Relaxed structures: V2Ir3Zn

In V2Ir3Zn, every Zn atom was replaced by Ag, Cd or Hg. Each began in the structure of V2Ir3Zn, and the atoms and the lattice relaxed within its symmetry.

V2Ir3Ag (P4/mmm), relaxed in PBEsol (VASP):
{"group": "P4/mmm", "cell": {"a": 2.771, "c": 11.057}, "sites": [["Ag", "1b", 0, 0, 0.5], ["Ir", "1c", 0.5, 0.5, 0], ["Ir", "2h", 0.5, 0.5, 0.3088], ["V", "2g", 0, 0, 0.1634]]}

V2Ir3Cd (P4/mmm), relaxed in PBEsol (VASP):
{"group": "P4/mmm", "cell": {"a": 2.808, "c": 11.011}, "sites": [["Cd", "1b", 0, 0, 0.5], ["Ir", "1c", 0.5, 0.5, 0], ["Ir", "2h", 0.5, 0.5, 0.3053], ["V", "2g", 0, 0, 0.1621]]}

V2Ir3Hg (P4/mmm), relaxed in PBEsol (VASP):
{"group": "P4/mmm", "cell": {"a": 2.807, "c": 11.16}, "sites": [["Hg", "1b", 0, 0, 0.5], ["Ir", "1c", 0.5, 0.5, 0], ["Ir", "2h", 0.5, 0.5, 0.3012], ["V", "2g", 0, 0, 0.1603]]}

V2Ir3Hg (P4/mmm), held on the lattice of V2Ir3Zn, relaxed in r2SCAN (VASP):
{"group": "P4/mmm", "cell": {"a": 2.811, "c": 10.441}, "sites": [["Hg", "1b", 0, 0, 0.5], ["Ir", "1c", 0.5, 0.5, 0], ["Ir", "2h", 0.5, 0.5, 0.3055], ["V", "2g", 0, 0, 0.1614]]}

V2Ir3Hg (P4/mmm), held on the lattice of V2Ir3Zn, relaxed in PBEsol (VASP):
{"group": "P4/mmm", "cell": {"a": 2.78, "c": 10.503}, "sites": [["Hg", "1b", 0, 0, 0.5], ["Ir", "1c", 0.5, 0.5, 0], ["Ir", "2h", 0.5, 0.5, 0.3063], ["V", "2g", 0, 0, 0.1613]]}
